Relaxed structures: CoNi4Cu

Films of CoNi4Cu with (101) faces were cut to different thicknesses. Each has the bulk's composition, and bare surfaces. The in-plane lattice was held at the bulk's, and all atoms relaxed.

CoNi4Cu (P4/mmm), spin-polarized, relaxed in r2SCAN:
{"group": "P4/mmm", "cell": {"a": 2.463, "c": 10.556}, "sites": [["Co", "1a", 0, 0, 0], ["Cu", "1d", 0.5, 0.5, 0.5], ["Ni", "2g", 0, 0, 0.3297], ["Ni", "2h", 0.5, 0.5, 0.1661]]}

The (101) surface of CoNi4Cu (P4/mmm), 4.8 Å film, spin-polarized, relaxed in PBEsol:
12
Lattice="10.7734 0 0 0 2.4518 0 0 0 16.9903" pbc="T T F"
Ni 6.741 0 6.524
Ni 1.52 1.226 6.75
Cu 4.691 1.226 7.184
Co 10.359 0 7.4
Ni 8.33 1.226 7.873
Ni 2.865 0 8.241
Ni 6.234 0 8.749
Ni 0.769 1.226 9.117
Co 9.514 0 9.591
Cu 4.408 1.226 9.806
Ni 7.579 1.226 10.24
Ni 2.359 0 10.466

The (101) surface of CoNi4Cu (P4/mmm), 4.8 Å film, spin-polarized, relaxed in r2SCAN:
12
Lattice="10.8392 0 0 0 2.4628 0 0 0 16.9903" pbc="T T F"
Ni 6.761 0 6.525
Ni 1.535 1.231 6.722
Cu 4.722 1.231 7.201
Co 10.418 0 7.402
Ni 8.37 1.231 7.865
Ni 2.866 0 8.23
Ni 6.289 0 8.761
Ni 0.785 1.231 9.125
Co 9.576 0 9.588
Cu 4.433 1.231 9.789
Ni 7.62 1.231 10.268
Ni 2.393 0 10.465

The (101) surface of CoNi4Cu (P4/mmm), 7.2 Å film, spin-polarized, relaxed in PBEsol:
18
Lattice="10.7734 0 0 0 2.4518 0 0 0 19.3778" pbc="T T F"
Ni 6.82 0 6.624
Ni 1.394 1.226 6.637
Cu 4.78 1.226 7.228
Co 10.237 0 7.376
Ni 2.837 0 8.085
Ni 8.287 1.226 8.07
Ni 6.27 0 8.875
Ni 0.858 1.226 8.926
Co 9.657 0 9.689
Cu 4.271 1.226 9.689
Ni 2.271 0 10.502
Ni 7.684 1.226 10.452
Ni 5.705 0 11.293
Ni 0.254 1.226 11.308
Co 9.078 0 12.002
Cu 3.762 1.226 12.15
Ni 7.148 1.226 12.74
Ni 1.721 0 12.754

The (101) surface of CoNi4Cu (P4/mmm), 7.2 Å film, spin-polarized, relaxed in r2SCAN:
18
Lattice="10.8392 0 0 0 2.4628 0 0 0 19.3778" pbc="T T F"
Ni 6.825 0 6.604
Ni 1.407 1.231 6.642
Cu 4.79 1.231 7.219
Co 10.281 0 7.384
Ni 2.853 0 8.083
Ni 8.305 1.231 8.053
Ni 6.302 0 8.858
Ni 0.879 1.231 8.915
Co 9.716 0 9.689
Cu 4.297 1.231 9.689
Ni 2.291 0 10.52
Ni 7.714 1.231 10.463
Ni 5.741 0 11.294
Ni 0.288 1.231 11.325
Co 9.152 0 11.994
Cu 3.804 1.231 12.159
Ni 7.187 1.231 12.735
Ni 1.768 0 12.774

The (101) surface of CoNi4Cu (P4/mmm), 9.6 Å film, spin-polarized, relaxed in PBEsol:
24
Lattice="10.7734 0 0 0 2.4518 0 0 0 21.7653" pbc="T T F"
Ni 6.824 0 6.628
Ni 1.379 1.226 6.625
Cu 4.788 1.226 7.232
Co 10.232 0 7.38
Ni 2.829 0 8.062
Ni 8.289 1.226 8.071
Ni 6.282 0 8.888
Ni 0.853 1.226 8.922
Co 9.649 0 9.695
Cu 4.265 1.226 9.672
Ni 2.262 0 10.499
Ni 7.692 1.226 10.486
Ni 5.721 0 11.266
Ni 0.292 1.226 11.279
Co 9.108 0 12.071
Cu 3.718 1.226 12.093
Ni 7.13 1.226 12.843
Ni 1.701 0 12.878
Ni 5.155 0 13.703
Ni 10.468 1.226 13.695
Co 8.525 0 14.386
Cu 3.195 1.226 14.533
Ni 1.159 0 15.137
Ni 6.605 1.226 15.14

The (101) surface of CoNi4Cu (P4/mmm), 9.6 Å film, spin-polarized, relaxed in r2SCAN:
24
Lattice="10.8392 0 0 0 2.4628 0 0 0 21.7653" pbc="T T F"
Ni 6.852 0 6.6
Ni 1.415 1.231 6.608
Cu 4.807 1.231 7.21
Co 10.299 0 7.381
Ni 2.838 0 8.047
Ni 8.32 1.231 8.059
Ni 6.312 0 8.861
Ni 0.863 1.231 8.924
Co 9.7 0 9.711
Cu 4.29 1.231 9.661
Ni 2.291 0 10.501
Ni 7.706 1.231 10.479
Ni 5.741 0 11.264
Ni 0.326 1.231 11.286
Co 9.171 0 12.055
Cu 3.742 1.231 12.104
Ni 7.169 1.231 12.842
Ni 1.721 0 12.904
Ni 5.194 0 13.718
Ni 10.552 1.231 13.706
Co 8.572 0 14.385
Cu 3.225 1.231 14.556
Ni 1.18 0 15.165
Ni 6.617 1.231 15.157
